Relaxed structures: Mg4IrPdGe2

The amount of Sn in Mg4IrPdGe2 was varied, by putting it in place of one Ge atom (next to 3 Ir) in cells of 32 and 16 atoms. In each cell the atoms and the lattice relaxed.

Mg4IrPdGe2 (P-6m2), relaxed in PBEsol (our DFT code):
{"group": "P-6m2", "cell": {"a": 4.32, "c": 8.589}, "sites": [["Ge", "1c", "1/3", "2/3", 0], ["Ge", "1d", "1/3", "2/3", 0.5], ["Ir", "1e", "2/3", "1/3", 0], ["Mg", "2g", 0, 0, 0.1632], ["Mg", "2i", "2/3", "1/3", 0.3286], ["Pd", "1b", 0, 0, 0.5]]}

Mg4IrPdGe2 (P-6m2), relaxed in TM (VASP):
{"group": "P-6m2", "cell": {"a": 4.319, "c": 8.525}, "sites": [["Ge", "1c", "1/3", "2/3", 0], ["Ge", "1d", "1/3", "2/3", 0.5], ["Ir", "1e", "2/3", "1/3", 0], ["Mg", "2g", 0, 0, 0.1634], ["Mg", "2i", "2/3", "1/3", 0.3285], ["Pd", "1b", 0, 0, 0.5]]}

Mg4IrPdGe2 (P-6m2), relaxed in r2SCAN+D3(BJ)-ATM (our DFT code):
{"group": "P-6m2", "cell": {"a": 4.313, "c": 8.583}, "sites": [["Ge", "1c", "1/3", "2/3", 0], ["Ge", "1d", "1/3", "2/3", 0.5], ["Ir", "1e", "2/3", "1/3", 0], ["Mg", "2g", 0, 0, 0.1622], ["Mg", "2i", "2/3", "1/3", 0.3292], ["Pd", "1b", 0, 0, 0.5]]}

Mg4IrPdGe2 (P-6m2), relaxed in HSE06 (our DFT code):
{"group": "P-6m2", "cell": {"a": 4.322, "c": 8.63}, "sites": [["Ge", "1c", "1/3", "2/3", 0], ["Ge", "1d", "1/3", "2/3", 0.5], ["Ir", "1e", "2/3", "1/3", 0], ["Mg", "2g", 0, 0, 0.1614], ["Mg", "2i", "2/3", "1/3", 0.328], ["Pd", "1b", 0, 0, 0.5]]}

Mg4IrPdGe2 (P-6m2), relaxed in HSE03 (our DFT code):
{"group": "P-6m2", "cell": {"a": 4.327, "c": 8.633}, "sites": [["Ge", "1c", "1/3", "2/3", 0], ["Ge", "1d", "1/3", "2/3", 0.5], ["Ir", "1e", "2/3", "1/3", 0], ["Mg", "2g", 0, 0, 0.1616], ["Mg", "2i", "2/3", "1/3", 0.328], ["Pd", "1b", 0, 0, 0.5]]}

Sn substituting for Ge (next to 3 Ir) in Mg4IrPdGe2 (P-6m2), 12.5% Sn, relaxed in r2SCAN (our DFT code):
{"group": "P-6m2", "cell": {"a": 8.727, "c": 8.611}, "sites": [["Ge", "1b", 0, 0, 0.5], ["Ge", "3j", 0, 0.5, 0], ["Ge", "3k", 0.0012, 0.5006, 0.5], ["Ir", "1e", "2/3", "1/3", 0], ["Ir", "3j", 0.1729, 0.3458, 0], ["Mg", "2h", "1/3", "2/3", 0.166], ["Mg", "2i", "2/3", "1/3", 0.3354], ["Mg", "6n", 0.1657, 0.3315, 0.3307], ["Mg", "6n", 0.3427, 0.1713, 0.1657], ["Pd", "1d", "1/3", "2/3", 0.5], ["Pd", "3k", 0.334, 0.167, 0.5], ["Sn", "1a", 0, 0, 0]]}

Sn substituting for Ge (next to 3 Ir) in Mg4IrPdGe2 (P-6m2), 12.5% Sn, relaxed in PBEsol (our DFT code):
{"group": "P-6m2", "cell": {"a": 8.713, "c": 8.562}, "sites": [["Ge", "1d", "1/3", "2/3", 0.5], ["Ge", "3j", 0.3331, 0.1666, 0], ["Ge", "3k", 0.3344, 0.1672, 0.5], ["Ir", "1a", 0, 0, 0], ["Ir", "3j", 0.5063, 0.0125, 0], ["Mg", "2g", 0, 0, 0.3341], ["Mg", "2i", "2/3", "1/3", 0.1672], ["Mg", "6n", 0.0016, 0.5008, 0.3298], ["Mg", "6n", 0.1623, 0.3246, 0.1669], ["Pd", "1f", "2/3", "1/3", 0.5], ["Pd", "3k", 0.1664, 0.3328, 0.5], ["Sn", "1c", "1/3", "2/3", 0]]}

Sn substituting for Ge (next to 3 Ir) in Mg4IrPdGe2 (P-6m2), 12.5% Sn, relaxed in TM (VASP):
{"group": "P-6m2", "cell": {"a": 8.71, "c": 8.504}, "sites": [["Ge", "1b", 0, 0, 0.5], ["Ge", "3j", 0.5, 0.0001, 0], ["Ge", "3k", 0.0053, 0.5027, 0.5], ["Ir", "1e", "2/3", "1/3", 0], ["Ir", "3j", 0.1729, 0.3458, 0], ["Mg", "2h", "1/3", "2/3", 0.1677], ["Mg", "2i", "2/3", "1/3", 0.3347], ["Mg", "6n", 0.1652, 0.3303, 0.3294], ["Mg", "6n", 0.3427, 0.1713, 0.1669], ["Pd", "1d", "1/3", "2/3", 0.5], ["Pd", "3k", 0.3346, 0.1673, 0.5], ["Sn", "1a", 0, 0, 0]]}

Sn substituting for Ge (next to 3 Ir) in Mg4IrPdGe2 (P-6m2), 12.5% Sn, relaxed in r2SCAN+D3(BJ)-ATM (our DFT code):
{"group": "P-6m2", "cell": {"a": 8.7, "c": 8.556}, "sites": [["Ge", "1b", 0, 0, 0.5], ["Ge", "3j", 0.5001, 0.0001, 0], ["Ge", "3k", 0.0012, 0.5006, 0.5], ["Ir", "1e", "2/3", "1/3", 0], ["Ir", "3j", 0.1729, 0.3458, 0], ["Mg", "2h", "1/3", "2/3", 0.1665], ["Mg", "2i", "2/3", "1/3", 0.335], ["Mg", "6n", 0.1658, 0.3315, 0.3305], ["Mg", "6n", 0.3425, 0.1712, 0.1662], ["Pd", "1d", "1/3", "2/3", 0.5], ["Pd", "3k", 0.3339, 0.167, 0.5], ["Sn", "1a", 0, 0, 0]]}

Sn substituting for Ge (next to 3 Ir) in Mg4IrPdGe2 (P-6m2), 12.5% Sn, relaxed in HSE06 (our DFT code):
{"group": "P-6m2", "cell": {"a": 8.72, "c": 8.598}, "sites": [["Ge", "1b", 0, 0, 0.5], ["Ge", "3j", 0.5001, 0.0001, 0], ["Ge", "3k", 0.0011, 0.5006, 0.5], ["Ir", "1e", "2/3", "1/3", 0], ["Ir", "3j", 0.1728, 0.3457, 0], ["Mg", "2h", "1/3", "2/3", 0.1663], ["Mg", "2i", "2/3", "1/3", 0.3344], ["Mg", "6n", 0.1658, 0.3317, 0.3299], ["Mg", "6n", 0.3426, 0.1713, 0.1661], ["Pd", "1d", "1/3", "2/3", 0.5], ["Pd", "3k", 0.3339, 0.167, 0.5], ["Sn", "1a", 0, 0, 0]]}

Sn substituting for Ge (next to 3 Ir) in Mg4IrPdGe2 (P-6m2), 12.5% Sn, relaxed in HSE03 (our DFT code):
{"group": "P-6m2", "cell": {"a": 8.73, "c": 8.601}, "sites": [["Ge", "1b", 0, 0, 0.5], ["Ge", "3j", 0.5, 0, 0], ["Ge", "3k", 0.0011, 0.5006, 0.5], ["Ir", "1e", "2/3", "1/3", 0], ["Ir", "3j", 0.1729, 0.3457, 0], ["Mg", "2h", "1/3", "2/3", 0.1663], ["Mg", "2i", "2/3", "1/3", 0.3344], ["Mg", "6n", 0.1658, 0.3316, 0.3298], ["Mg", "6n", 0.3426, 0.1713, 0.1662], ["Pd", "1d", "1/3", "2/3", 0.5], ["Pd", "3k", 0.3339, 0.167, 0.5], ["Sn", "1a", 0, 0, 0]]}

Sn substituting for Ge (next to 3 Ir) in Mg4IrPdGe2 (P-6m2), 25% Sn, relaxed in r2SCAN (our DFT code):
16
Lattice="4.4061 0 0 -2.2031 3.8158 0 0 0 17.1792" pbc="T T T"
Ir 0 0 0
Sn 2.203 1.272 0
Mg 0 2.544 1.45
Mg 0 0 2.843
Ge 2.203 1.272 4.308
Pd 0 2.544 4.31
Mg 0 0 5.774
Mg 0 2.544 7.199
Ir 0 0 8.59
Ge 2.203 1.272 8.59
Mg 0 2.544 9.981
Mg 0 0 11.405
Ge 2.203 1.272 12.871
Pd 0 2.544 12.869
Mg 0 0 14.336
Mg 0 2.544 15.729

Sn substituting for Ge (next to 3 Ir) in Mg4IrPdGe2 (P-6m2), 25% Sn, relaxed in PBEsol (our DFT code):
16
Lattice="4.3996 0 0 -2.1998 3.8102 0 0 0 17.0789" pbc="T T T"
Ir 0 0 0
Sn 2.2 1.27 0
Mg 0 2.54 1.455
Mg 0 0 2.823
Ge 2.2 1.27 4.285
Pd 0 2.54 4.284
Mg 0 0 5.746
Mg 0 2.54 7.144
Ir 0 0 8.539
Ge 2.2 1.27 8.539
Mg 0 2.54 9.935
Mg 0 0 11.333
Ge 2.2 1.27 12.794
Pd 0 2.54 12.794
Mg 0 0 14.256
Mg 0 2.54 15.624

Sn substituting for Ge (next to 3 Ir) in Mg4IrPdGe2 (P-6m2), 25% Sn, relaxed in TM (VASP):
16
Lattice="4.3968 0 0 -2.1984 3.8077 0 0 0 16.9749" pbc="T T T"
Ir 0 0 0
Sn 2.198 1.269 0
Mg 0 2.538 1.445
Mg 0 0 2.802
Ge 2.198 1.269 4.251
Pd 0 2.538 4.259
Mg 0 0 5.708
Mg 0 2.538 7.1
Ir 0 0 8.487
Ge 2.198 1.269 8.487
Mg 0 2.538 9.875
Mg 0 0 11.267
Ge 2.198 1.269 12.724
Pd 0 2.538 12.716
Mg 0 0 14.173
Mg 0 2.538 15.53

Sn substituting for Ge (next to 3 Ir) in Mg4IrPdGe2 (P-6m2), 25% Sn, relaxed in r2SCAN+D3(BJ)-ATM (our DFT code):
16
Lattice="4.3929 0 0 -2.1964 3.8044 0 0 0 17.0691" pbc="T T T"
Ir 0 0 0
Sn 2.196 1.268 0
Mg 0 2.536 1.447
Mg 0 0 2.825
Ge 2.196 1.268 4.28
Pd 0 2.536 4.283
Mg 0 0 5.737
Mg 0 2.536 7.147
Ir 0 0 8.535
Ge 2.196 1.268 8.535
Mg 0 2.536 9.922
Mg 0 0 11.332
Ge 2.196 1.268 12.789
Pd 0 2.536 12.786
Mg 0 0 14.244
Mg 0 2.536 15.622

Sn substituting for Ge (next to 3 Ir) in Mg4IrPdGe2 (P-6m2), 25% Sn, relaxed in HSE06 (our DFT code):
16
Lattice="4.4012 0 0 -2.2006 3.8115 0 0 0 17.1636" pbc="T T T"
Ir 0 0 0
Sn 2.201 1.271 0
Mg 0 2.541 1.447
Mg 0 0 2.83
Ge 2.201 1.271 4.304
Pd 0 2.541 4.305
Mg 0 0 5.776
Mg 0 2.541 7.19
Ir 0 0 8.582
Ge 2.201 1.271 8.582
Mg 0 2.541 9.974
Mg 0 0 11.388
Ge 2.201 1.271 12.86
Pd 0 2.541 12.859
Mg 0 0 14.334
Mg 0 2.541 15.717

Sn substituting for Ge (next to 3 Ir) in Mg4IrPdGe2 (P-6m2), 25% Sn, relaxed in HSE03 (our DFT code):
16
Lattice="4.4066 0 0 -2.2033 3.8162 0 0 0 17.1682" pbc="T T T"
Ir 0 0 0
Sn 2.203 1.272 0
Mg 0 2.544 1.449
Mg 0 0 2.831
Ge 2.203 1.272 4.306
Pd 0 2.544 4.306
Mg 0 0 5.778
Mg 0 2.544 7.191
Ir 0 0 8.584
Ge 2.203 1.272 8.584
Mg 0 2.544 9.977
Mg 0 0 11.39
Ge 2.203 1.272 12.863
Pd 0 2.544 12.862
Mg 0 0 14.338
Mg 0 2.544 15.72
